Computed properties of Y2Ga4AlBN8 (Amm2)

This crystal was built from YGa2AlN4 (Pmm2; itself made from GaAlN2 by substitution) by replacing 50% of the Al by Sc in an ordered pattern, then replacing Sc by B.

We optimised the atoms and lattice with plane-wave r2SCAN in VASP, keeping the symmetry. We then ran the hybrid HSE06 (VASP) on the result. For comparison we relaxed it with PBEsol (VASP).

Computing times, on virtual CPUs of a shared Intel Xeon server
Method | k-points | One run
r2SCAN (VASP) | 5×5×4 | 4.4 min on 4 CPUs
PBEsol (VASP) | 5×5×4 | 3 min on 2 CPUs
r2SCAN50 (VASP) | 3×3×2 | 9.1 min on 16 CPUs
HSE06 (VASP) | 3×3×2 | 7.1 min on 16 CPUs
HSE06+BSE (VASP) | 5×5×4 | 25 min on 16 CPUs
One run is the wall time to compute the 16-atom cell from scratch, at fixed geometry with those k-points, plus any analysis of its bands, orbitals and charges, which differs between methods. The time of a method with +BSE in its name includes its semilocal bands and screening, but not the run whose gap it borrows.

Optical values are for the mean permittivity over polarisations, from direct transitions, broadened by 0.1 eV or more, and lack excitons, local fields and phonons. They have a k-mesh of their own (8×8×6), which can leave them a few per cent off. For HSE06 they come from the transitions of r2SCAN, all moved by the difference between the direct gaps, which can jump by a few tenths of an eV where that gap changes its k-point or its bands. The onset of absorption is not the band gap. In tests on known crystals, it was typically 23% too low in PBEsol and 8% too low in r2SCAN, but 9% too high with the hybrid HSE06. In tests on transparent crystals, the index at 589 nm was typically 11% too high in PBEsol and 6% too high in r2SCAN, and 3 or 4% off with the hybrid HSE06.

data_Y2Ga4AlBN8
_symmetry_space_group_name_H-M 'Amm2'
_symmetry_Int_Tables_number 38
_cell_length_a 7.04
_cell_length_b 6.523
_cell_length_c 8.086
_cell_angle_alpha 90
_cell_angle_beta 90
_cell_angle_gamma 90
loop_
_atom_site_label
_atom_site_fract_x
_atom_site_fract_y
_atom_site_fract_z
N1 0 0.2221 0.0954
N2 0.1892 0 0.8783
N3 0.2148 0 0.3772
N4 0.5 0.2492 0.1767
B1 0 0 0.983
Al1 0 0 0.5005
Ga1 0.2179 0.2456 0.2482
Y1 0.5 0 0.9805
Y2 0.5 0 0.4879

Property | r2SCAN | HSE06 | PBEsol
Band gap (eV) | 1.65 | 2.40 | 1.23
Formation energy (eV/atom) | −0.930 | n/a | −0.864
Volume per atom (Å³) | 11.60 | n/a | 11.44
Onset of strong absorption (10 per μm), in eV | 3.24 | 3.77 | 2.74
Reflectance at 589 nm (%) | 21.3 | 18.3 | 24.5
Refractive index at 589 nm | 2.72 | 2.50 | 2.94

In r2SCAN the gap is indirect; the valence edge is mainly N p; the conduction edge is mainly N s, Ga s and Y d. r2SCAN50 typically makes a semiconductor's gap 2.2 eV too wide. The hybrid r2SCAN50 in the program VASP disagrees on the band gap, giving 5.22 eV. Excitons were added by the Bethe-Salpeter equation (HSE06+BSE, in VASP), on r2SCAN bands moved rigidly to the gap of HSE06. The equation's k-mesh and limited bands can put its refractive index 5% off, or 10% near the absorption edge. HSE06's gap is often 1 to 3 eV too narrow in a wide-gap crystal, and about 1 eV in a thin film, which puts the excitons too low by as much, and an index up to 15% too high. In HSE06+BSE, the mean refractive index at 589 nm is 2.68.